Relaxed structures: CrGe

Biaxial strain was applied to CrGe in the (001) plane. Positive strain is tensile. The atoms and the rest of the lattice relaxed, so that the only stress is the imposed one.

CrGe (P213), spin-polarized, relaxed in rSCAN (VASP) (doubtful):
{"group": "P2_13", "cell": {"a": 4.806}, "sites": [["Cr", "4a", 0.1373, 0.1373, 0.1373], ["Ge", "4a", 0.159, 0.341, 0.659]]}

CrGe (P213), -1% biaxial strain in the (001) plane, spin-polarized, relaxed in PBEsol (VASP):
{"group": "P2_12_12_1", "cell": {"a": 4.653, "b": 4.653, "c": 4.734}, "sites": [["Cr", "4a", 0.1363, 0.1403, 0.1371], ["Ge", "4a", 0.1535, 0.344, 0.6541]]}

CrGe (P213), -1% biaxial strain in the (001) plane, spin-polarized, relaxed in rSCAN (VASP) (doubtful):
{"group": "P2_12_12_1", "cell": {"a": 4.758, "b": 4.758, "c": 4.83}, "sites": [["Cr", "4a", 0.1376, 0.1388, 0.1366], ["Ge", "4a", 0.1592, 0.3415, 0.6582]]}

CrGe (P213), -2% biaxial strain in the (001) plane, spin-polarized, relaxed in PBEsol (VASP):
{"group": "P2_12_12_1", "cell": {"a": 4.606, "b": 4.606, "c": 4.772}, "sites": [["Cr", "4a", 0.1348, 0.143, 0.1364], ["Ge", "4a", 0.1521, 0.3423, 0.6536]]}

CrGe (P213), -2% biaxial strain in the (001) plane, spin-polarized, relaxed in rSCAN (VASP) (doubtful):
{"group": "P2_12_12_1", "cell": {"a": 4.71, "b": 4.71, "c": 4.854}, "sites": [["Cr", "4a", 0.1376, 0.1405, 0.136], ["Ge", "4a", 0.159, 0.3417, 0.6574]]}

CrGe (P213), -3% biaxial strain in the (001) plane, spin-polarized, relaxed in PBEsol (VASP):
{"group": "P2_12_12_1", "cell": {"a": 4.559, "b": 4.559, "c": 4.815}, "sites": [["Cr", "4a", 0.1332, 0.1458, 0.1356], ["Ge", "4a", 0.1505, 0.3403, 0.6532]]}

CrGe (P213), -3% biaxial strain in the (001) plane, spin-polarized, relaxed in rSCAN (VASP) (doubtful):
{"group": "P2_12_12_1", "cell": {"a": 4.662, "b": 4.662, "c": 4.879}, "sites": [["Cr", "4a", 0.1373, 0.1423, 0.1354], ["Ge", "4a", 0.1584, 0.3414, 0.6565]]}

CrGe (P213), -3% biaxial strain in the (001) plane, other dimensions held, spin-polarized, relaxed in PBEsol (VASP):
{"group": "P2_12_12_1", "cell": {"a": 4.559, "b": 4.559, "c": 4.7}, "sites": [["Cr", "4a", 0.1361, 0.1431, 0.1374], ["Ge", "4a", 0.152, 0.343, 0.6531]]}

CrGe (P213), -3% biaxial strain in the (001) plane, other dimensions held, spin-polarized, relaxed in rSCAN (VASP) (doubtful):
{"group": "P2_12_12_1", "cell": {"a": 4.662, "b": 4.662, "c": 4.806}, "sites": [["Cr", "4a", 0.1377, 0.1418, 0.1367], ["Ge", "4a", 0.1576, 0.3414, 0.6564]]}
